Relaxed structures: SrO

In SrO, every Sr atom was replaced by Ba or Pb. Each began in the structure of SrO, and the atoms and the lattice relaxed within its symmetry.

SrO (Pm-3m), unstable to distortion according to a learned potential, relaxed in r2SCAN (VASP):
{"group": "Pm-3m", "cell": {"a": 3.11}, "sites": [["O", "1b", 0.5, 0.5, 0.5], ["Sr", "1a", 0, 0, 0]]}

SrO (Pm-3m), unstable to distortion according to a learned potential, relaxed in SCAN (GPAW):
{"group": "Pm-3m", "cell": {"a": 3.105}, "sites": [["O", "1b", 0.5, 0.5, 0.5], ["Sr", "1a", 0, 0, 0]]}

SrO (Pm-3m), unstable to distortion according to a learned potential, relaxed in B1WC (VASP):
{"group": "Pm-3m", "cell": {"a": 3.077}, "sites": [["O", "1b", 0.5, 0.5, 0.5], ["Sr", "1a", 0, 0, 0]]}

BaO (Pm-3m), unstable to distortion according to a learned potential, relaxed in LDA (Quantum ESPRESSO):
{"group": "Pm-3m", "cell": {"a": 3.261}, "sites": [["Ba", "1a", 0, 0, 0], ["O", "1b", 0.5, 0.5, 0.5]]}

BaO (Pm-3m), unstable to distortion according to a learned potential, relaxed in B1WC (VASP):
{"group": "Pm-3m", "cell": {"a": 3.267}, "sites": [["Ba", "1a", 0, 0, 0], ["O", "1b", 0.5, 0.5, 0.5]]}

BaO (Pm-3m), unstable to distortion according to a learned potential, relaxed in HSE06 (VASP):
{"group": "Pm-3m", "cell": {"a": 3.308}, "sites": [["Ba", "1a", 0, 0, 0], ["O", "1b", 0.5, 0.5, 0.5]]}

PbO (Pm-3m), unstable to distortion according to a learned potential, relaxed in r2SCAN (VASP):
{"group": "Pm-3m", "cell": {"a": 3.181}, "sites": [["O", "1b", 0.5, 0.5, 0.5], ["Pb", "1a", 0, 0, 0]]}

PbO (Pm-3m), unstable to distortion according to a learned potential, relaxed in PBEsol (GPAW):
{"group": "Pm-3m", "cell": {"a": 3.154}, "sites": [["O", "1b", 0.5, 0.5, 0.5], ["Pb", "1a", 0, 0, 0]]}

PbO (Pm-3m), unstable to distortion according to a learned potential, relaxed in LDA (Quantum ESPRESSO):
{"group": "Pm-3m", "cell": {"a": 3.122}, "sites": [["O", "1b", 0.5, 0.5, 0.5], ["Pb", "1a", 0, 0, 0]]}

PbO (Pm-3m), unstable to distortion according to a learned potential, relaxed in SCAN (GPAW):
{"group": "Pm-3m", "cell": {"a": 3.172}, "sites": [["O", "1b", 0.5, 0.5, 0.5], ["Pb", "1a", 0, 0, 0]]}

PbO (Pm-3m), unstable to distortion according to a learned potential, relaxed in B1WC (VASP):
{"group": "Pm-3m", "cell": {"a": 3.142}, "sites": [["O", "1b", 0.5, 0.5, 0.5], ["Pb", "1a", 0, 0, 0]]}

PbO (Pm-3m), unstable to distortion according to a learned potential, relaxed in HSE06 (VASP):
{"group": "Pm-3m", "cell": {"a": 3.171}, "sites": [["O", "1b", 0.5, 0.5, 0.5], ["Pb", "1a", 0, 0, 0]]}

BaO (Pm-3m), held on the lattice of SrO, relaxed in r2SCAN (VASP):
{"group": "Pm-3m", "cell": {"a": 3.111}, "sites": [["Ba", "1a", 0, 0, 0], ["O", "1b", 0.5, 0.5, 0.5]]}

BaO (Pm-3m), held on the lattice of SrO, relaxed in PBEsol (GPAW):
{"group": "Pm-3m", "cell": {"a": 3.086}, "sites": [["Ba", "1a", 0, 0, 0], ["O", "1b", 0.5, 0.5, 0.5]]}

BaO (Pm-3m), held on the lattice of SrO, relaxed in LDA (Quantum ESPRESSO):
{"group": "Pm-3m", "cell": {"a": 3.041}, "sites": [["Ba", "1a", 0, 0, 0], ["O", "1b", 0.5, 0.5, 0.5]]}

BaO (Pm-3m), held on the lattice of SrO, relaxed in B1WC (VASP):
{"group": "Pm-3m", "cell": {"a": 3.077}, "sites": [["Ba", "1a", 0, 0, 0], ["O", "1b", 0.5, 0.5, 0.5]]}

BaO (Pm-3m), held on the lattice of SrO, relaxed in HSE06 (VASP):
{"group": "Pm-3m", "cell": {"a": 3.108}, "sites": [["Ba", "1a", 0, 0, 0], ["O", "1b", 0.5, 0.5, 0.5]]}
